Relaxed structures: Ba3Sr3Ir3Al2Ga

A uniaxial stress strained Ba3Sr3Ir3Al2Ga along [010]. Positive strain is tensile. Indices refer to the conventional cell of the ordered crystal (Cm). On the hexagonal axes of the simpler crystal in which Ga and Al aren't told apart, [010] is of the type <11-20>. The atoms and the rest of the lattice relaxed, so that the only stress is the imposed one.

Ba3Sr3Ir3Al2Ga (Cm), relaxed in r2SCAN:
{"group": "Cm", "cell": {"a": 7.492, "b": 12.984, "c": 9.02, "beta": 106.21}, "sites": [["Al", "4b", 0.2454, 0.3333, 0.736], ["Ba", "2a", 0.0033, 0, 0], ["Ba", "4b", 0.4993, 0.1653, 0.0004], ["Ga", "2a", 0.2451, 0, 0.7355], ["Ir", "2a", 0.0836, 0.5, 0.7406], ["Ir", "4b", 0.0786, 0.1683, 0.7403], ["Sr", "2a", 0.3335, 0.5, 0.4941], ["Sr", "4b", 0.3292, 0.1651, 0.4942]]}

Ba3Sr3Ir3Al2Ga (Cm), relaxed in HSEsol:
{"group": "Cm", "cell": {"a": 7.429, "b": 12.879, "c": 8.906, "beta": 106.35}, "sites": [["Al", "4b", 0.2455, 0.3333, 0.7364], ["Ba", "2a", 0.0031, 0, 0.9993], ["Ba", "4b", 0.4994, 0.1654, 0.9994], ["Ga", "2a", 0.2453, 0, 0.7359], ["Ir", "2a", 0.0838, 0.5, 0.7414], ["Ir", "4b", 0.079, 0.1683, 0.7411], ["Sr", "2a", 0.3328, 0.5, 0.4938], ["Sr", "4b", 0.329, 0.1653, 0.494]]}

Ba3Sr3Ir3Al2Ga (Cm), -1.6% uniaxial strain along [010], relaxed in r2SCAN:
{"group": "Cm", "cell": {"a": 7.559, "b": 12.778, "c": 9.031, "beta": 106.31}, "sites": [["Al", "4b", 0.2555, 0.1667, 0.2641], ["Ba", "2a", 0.4932, 0.5, 0.9989], ["Ba", "4b", 0.4973, 0.1654, 0.9988], ["Ga", "2a", 0.2552, 0.5, 0.2644], ["Ir", "2a", 0.42, 0, 0.2593], ["Ir", "4b", 0.4251, 0.3318, 0.2595], ["Sr", "2a", 0.1654, 0, 0.5068], ["Sr", "4b", 0.1699, 0.3349, 0.5068]]}

Ba3Sr3Ir3Al2Ga (Cm), -1.6% uniaxial strain along [010], relaxed in PBEsol:
{"group": "Cm", "cell": {"a": 7.561, "b": 12.739, "c": 8.69, "beta": 106.78}, "sites": [["Al", "4b", 0.2558, 0.1668, 0.264], ["Ba", "2a", 0.493, 0.5, 0.9983], ["Ba", "4b", 0.4968, 0.1653, 0.9979], ["Ga", "2a", 0.2555, 0.5, 0.2644], ["Ir", "2a", 0.4209, 0, 0.2589], ["Ir", "4b", 0.4253, 0.3321, 0.2589], ["Sr", "2a", 0.1652, 0, 0.5084], ["Sr", "4b", 0.1695, 0.3348, 0.5082]]}

Ba3Sr3Ir3Al2Ga (Cm), -1.6% uniaxial strain along [010], relaxed in HSE06:
{"group": "Cm", "cell": {"a": 7.56, "b": 12.773, "c": 9.041, "beta": 106.27}, "sites": [["Al", "4b", 0.2554, 0.1668, 0.2634], ["Ba", "2a", 0.4943, 0.5, 0.0003], ["Ba", "4b", 0.4973, 0.1657, 0.0004], ["Ga", "2a", 0.2549, 0.5, 0.2637], ["Ir", "2a", 0.4194, 0, 0.2586], ["Ir", "4b", 0.4255, 0.3316, 0.2588], ["Sr", "2a", 0.1659, 0, 0.5065], ["Sr", "4b", 0.1691, 0.3345, 0.5068]]}

Ba3Sr3Ir3Al2Ga (Cm), -1.6% uniaxial strain along [010], relaxed in HSEsol:
{"group": "Cm", "cell": {"a": 7.504, "b": 12.673, "c": 8.911, "beta": 106.32}, "sites": [["Al", "4b", 0.2555, 0.1668, 0.2636], ["Ba", "2a", 0.4938, 0.5, 0], ["Ba", "4b", 0.4975, 0.1654, 0.9999], ["Ga", "2a", 0.255, 0.5, 0.2641], ["Ir", "2a", 0.4201, 0, 0.2585], ["Ir", "4b", 0.4253, 0.3319, 0.2587], ["Sr", "2a", 0.1654, 0, 0.507], ["Sr", "4b", 0.1692, 0.3346, 0.507]]}

Ba3Sr3Ir3Al2Ga (Cm), -0.8% uniaxial strain along [010], relaxed in r2SCAN:
{"group": "Cm", "cell": {"a": 7.525, "b": 12.882, "c": 9.007, "beta": 105.8}, "sites": [["Al", "4b", 0.255, 0.1667, 0.264], ["Ba", "2a", 0.4978, 0.5, 0.9995], ["Ba", "4b", 0.0017, 0.3347, 0.9993], ["Ga", "2a", 0.2549, 0.5, 0.2645], ["Ir", "2a", 0.4181, 0, 0.2593], ["Ir", "4b", 0.4231, 0.3318, 0.2596], ["Sr", "2a", 0.1634, 0, 0.5064], ["Sr", "4b", 0.1677, 0.3348, 0.5062]]}

Ba3Sr3Ir3Al2Ga (Cm), -0.8% uniaxial strain along [010], relaxed in PBEsol:
{"group": "Cm", "cell": {"a": 7.514, "b": 12.843, "c": 8.678, "beta": 106.35}, "sites": [["Al", "4b", 0.2551, 0.1667, 0.264], ["Ba", "2a", 0.4972, 0.5, 0.9986], ["Ba", "4b", 0.0011, 0.3347, 0.9982], ["Ga", "2a", 0.255, 0.5, 0.2645], ["Ir", "2a", 0.4186, 0, 0.2588], ["Ir", "4b", 0.423, 0.332, 0.2589], ["Sr", "2a", 0.1637, 0, 0.5079], ["Sr", "4b", 0.1681, 0.3348, 0.5079]]}

Ba3Sr3Ir3Al2Ga (Cm), -0.8% uniaxial strain along [010], relaxed in HSE06:
{"group": "Cm", "cell": {"a": 7.524, "b": 12.877, "c": 9.021, "beta": 105.8}, "sites": [["Al", "4b", 0.2548, 0.1667, 0.2634], ["Ba", "2a", 0.4988, 0.5, 0.0008], ["Ba", "4b", 0.0017, 0.3343, 0.0008], ["Ga", "2a", 0.2547, 0.5, 0.2638], ["Ir", "2a", 0.4174, 0, 0.2587], ["Ir", "4b", 0.4234, 0.3315, 0.2589], ["Sr", "2a", 0.1642, 0, 0.5062], ["Sr", "4b", 0.1672, 0.3344, 0.5061]]}

Ba3Sr3Ir3Al2Ga (Cm), -0.8% uniaxial strain along [010], relaxed in HSEsol:
{"group": "Cm", "cell": {"a": 7.465, "b": 12.776, "c": 8.892, "beta": 105.93}, "sites": [["Al", "4b", 0.2549, 0.1667, 0.2635], ["Ba", "2a", 0.4979, 0.5, 0.0003], ["Ba", "4b", 0.0016, 0.3346, 0.0003], ["Ga", "2a", 0.2548, 0.5, 0.2641], ["Ir", "2a", 0.418, 0, 0.2585], ["Ir", "4b", 0.4231, 0.3318, 0.2588], ["Sr", "2a", 0.1641, 0, 0.5066], ["Sr", "4b", 0.1677, 0.3346, 0.5065]]}

Ba3Sr3Ir3Al2Ga (Cm), +0.8% uniaxial strain along [010], relaxed in r2SCAN:
{"group": "Cm", "cell": {"a": 7.46, "b": 13.089, "c": 9.017, "beta": 106.35}, "sites": [["Al", "4b", 0.2457, 0.3333, 0.7359], ["Ba", "2a", 0.0029, 0, 0.9998], ["Ba", "4b", 0.4989, 0.1653, 0], ["Ga", "2a", 0.2453, 0, 0.7356], ["Ir", "2a", 0.0851, 0.5, 0.7405], ["Ir", "4b", 0.0803, 0.1684, 0.7403], ["Sr", "2a", 0.3322, 0.5, 0.4946], ["Sr", "4b", 0.3276, 0.1651, 0.4946]]}

Ba3Sr3Ir3Al2Ga (Cm), +0.8% uniaxial strain along [010], relaxed in PBEsol:
{"group": "Cm", "cell": {"a": 7.428, "b": 13.05, "c": 8.676, "beta": 106.74}, "sites": [["Al", "4b", 0.2459, 0.3333, 0.7359], ["Ba", "2a", 0.0018, 0, 0.0011], ["Ba", "4b", 0.498, 0.1654, 0.0014], ["Ga", "2a", 0.2456, 0, 0.7358], ["Ir", "2a", 0.0852, 0.5, 0.7412], ["Ir", "4b", 0.081, 0.1681, 0.7409], ["Sr", "2a", 0.3325, 0.5, 0.4925], ["Sr", "4b", 0.3279, 0.1651, 0.4925]]}

Ba3Sr3Ir3Al2Ga (Cm), +0.8% uniaxial strain along [010], relaxed in HSE06:
{"group": "Cm", "cell": {"a": 7.458, "b": 13.085, "c": 9.034, "beta": 106.41}, "sites": [["Al", "4b", 0.246, 0.3334, 0.7365], ["Ba", "2a", 0.002, 0, 0.9986], ["Ba", "4b", 0.4991, 0.1657, 0.9985], ["Ga", "2a", 0.2455, 0, 0.7363], ["Ir", "2a", 0.086, 0.5, 0.7411], ["Ir", "4b", 0.0804, 0.1687, 0.741], ["Sr", "2a", 0.331, 0.5, 0.4946], ["Sr", "4b", 0.3276, 0.1655, 0.4947]]}

Ba3Sr3Ir3Al2Ga (Cm), +0.8% uniaxial strain along [010], relaxed in HSEsol:
{"group": "Cm", "cell": {"a": 7.395, "b": 12.982, "c": 8.902, "beta": 106.49}, "sites": [["Al", "4b", 0.246, 0.3334, 0.7363], ["Ba", "2a", 0.0024, 0, 0.999], ["Ba", "4b", 0.4987, 0.1654, 0.9991], ["Ga", "2a", 0.2454, 0, 0.7361], ["Ir", "2a", 0.0855, 0.5, 0.7413], ["Ir", "4b", 0.081, 0.1684, 0.7411], ["Sr", "2a", 0.3314, 0.5, 0.4942], ["Sr", "4b", 0.3273, 0.1653, 0.4943]]}

Ba3Sr3Ir3Al2Ga (Cm), +1.6% uniaxial strain along [010], relaxed in r2SCAN:
{"group": "Cm", "cell": {"a": 7.43, "b": 13.193, "c": 8.999, "beta": 106.2}, "sites": [["Al", "4b", 0.2462, 0.3334, 0.736], ["Ba", "2a", 0.0007, 0, 0.9989], ["Ba", "4b", 0.4969, 0.1653, 0.9997], ["Ga", "2a", 0.2455, 0, 0.7356], ["Ir", "2a", 0.0865, 0.5, 0.7405], ["Ir", "4b", 0.0819, 0.1685, 0.7403], ["Sr", "2a", 0.3323, 0.5, 0.495], ["Sr", "4b", 0.3278, 0.1652, 0.4951]]}

Ba3Sr3Ir3Al2Ga (Cm), +1.6% uniaxial strain along [010], relaxed in PBEsol:
{"group": "Cm", "cell": {"a": 7.392, "b": 13.154, "c": 8.649, "beta": 106.67}, "sites": [["Al", "4b", 0.2463, 0.3333, 0.736], ["Ba", "2a", 0.0003, 0, 0.0011], ["Ba", "4b", 0.4963, 0.1653, 0.0014], ["Ga", "2a", 0.246, 0, 0.7358], ["Ir", "2a", 0.0868, 0.5, 0.7412], ["Ir", "4b", 0.0826, 0.1681, 0.7408], ["Sr", "2a", 0.3322, 0.5, 0.4927], ["Sr", "4b", 0.3275, 0.1651, 0.4925]]}

Ba3Sr3Ir3Al2Ga (Cm), +1.6% uniaxial strain along [010], relaxed in HSE06:
{"group": "Cm", "cell": {"a": 7.427, "b": 13.189, "c": 9.019, "beta": 106.33}, "sites": [["Al", "4b", 0.2465, 0.3335, 0.7365], ["Ba", "2a", 0.0001, 0, 0.9978], ["Ba", "4b", 0.4972, 0.1657, 0.9983], ["Ga", "2a", 0.2456, 0, 0.7364], ["Ir", "2a", 0.0876, 0.5, 0.7411], ["Ir", "4b", 0.0822, 0.1689, 0.741], ["Sr", "2a", 0.3307, 0.5, 0.495], ["Sr", "4b", 0.3274, 0.1656, 0.4952]]}

Ba3Sr3Ir3Al2Ga (Cm), +1.6% uniaxial strain along [010], relaxed in HSEsol:
{"group": "Cm", "cell": {"a": 7.362, "b": 13.085, "c": 8.881, "beta": 106.41}, "sites": [["Al", "4b", 0.2466, 0.3335, 0.7364], ["Ba", "2a", 0.0004, 0, 0.9981], ["Ba", "4b", 0.4968, 0.1654, 0.9988], ["Ga", "2a", 0.2455, 0, 0.7362], ["Ir", "2a", 0.087, 0.5, 0.7413], ["Ir", "4b", 0.0827, 0.1685, 0.7411], ["Sr", "2a", 0.3312, 0.5, 0.4946], ["Sr", "4b", 0.3271, 0.1653, 0.4948]]}

Ba3Sr3Ir3Al2Ga (Cm), +1.6% uniaxial strain along [010], other dimensions held, relaxed in r2SCAN:
{"group": "Cm", "cell": {"a": 7.492, "b": 13.193, "c": 9.024, "beta": 106.29}, "sites": [["Al", "4b", 0.246, 0.3333, 0.7359], ["Ba", "2a", 0.0014, 0, 0.9977], ["Ba", "4b", 0.4973, 0.1653, 0.998], ["Ga", "2a", 0.2455, 0, 0.7358], ["Ir", "2a", 0.0856, 0.5, 0.7404], ["Ir", "4b", 0.0807, 0.1685, 0.7402], ["Sr", "2a", 0.3333, 0.5, 0.4967], ["Sr", "4b", 0.3285, 0.165, 0.4966]]}

Ba3Sr3Ir3Al2Ga (Cm), +1.6% uniaxial strain along [010], other dimensions held, relaxed in PBEsol:
{"group": "Cm", "cell": {"a": 7.47, "b": 13.154, "c": 8.687, "beta": 106.66}, "sites": [["Al", "4b", 0.2459, 0.3332, 0.736], ["Ba", "2a", 0.0002, 0, 0.9981], ["Ba", "4b", 0.4965, 0.1654, 0.9988], ["Ga", "2a", 0.246, 0, 0.7359], ["Ir", "2a", 0.0855, 0.5, 0.7409], ["Ir", "4b", 0.0809, 0.1681, 0.7407], ["Sr", "2a", 0.334, 0.5, 0.4956], ["Sr", "4b", 0.3292, 0.1652, 0.4953]]}

Ba3Sr3Ir3Al2Ga (Cm), +1.6% uniaxial strain along [010], other dimensions held, relaxed in HSE06:
{"group": "Cm", "cell": {"a": 7.49, "b": 13.189, "c": 9.036, "beta": 106.27}, "sites": [["Al", "4b", 0.2463, 0.3334, 0.7365], ["Ba", "2a", 0.0001, 0, 0.9966], ["Ba", "4b", 0.497, 0.1656, 0.9966], ["Ga", "2a", 0.2455, 0, 0.7364], ["Ir", "2a", 0.0865, 0.5, 0.741], ["Ir", "4b", 0.0809, 0.1689, 0.7409], ["Sr", "2a", 0.3324, 0.5, 0.4965], ["Sr", "4b", 0.3289, 0.1654, 0.4968]]}

Ba3Sr3Ir3Al2Ga (Cm), +1.6% uniaxial strain along [010], other dimensions held, relaxed in HSEsol:
{"group": "Cm", "cell": {"a": 7.429, "b": 13.085, "c": 8.905, "beta": 106.35}, "sites": [["Al", "4b", 0.2463, 0.3334, 0.7363], ["Ba", "2a", 0.0005, 0, 0.9967], ["Ba", "4b", 0.4966, 0.1653, 0.9969], ["Ga", "2a", 0.2455, 0, 0.7362], ["Ir", "2a", 0.0859, 0.5, 0.7412], ["Ir", "4b", 0.0813, 0.1685, 0.7409], ["Sr", "2a", 0.3331, 0.5, 0.4965], ["Sr", "4b", 0.3287, 0.1652, 0.4966]]}
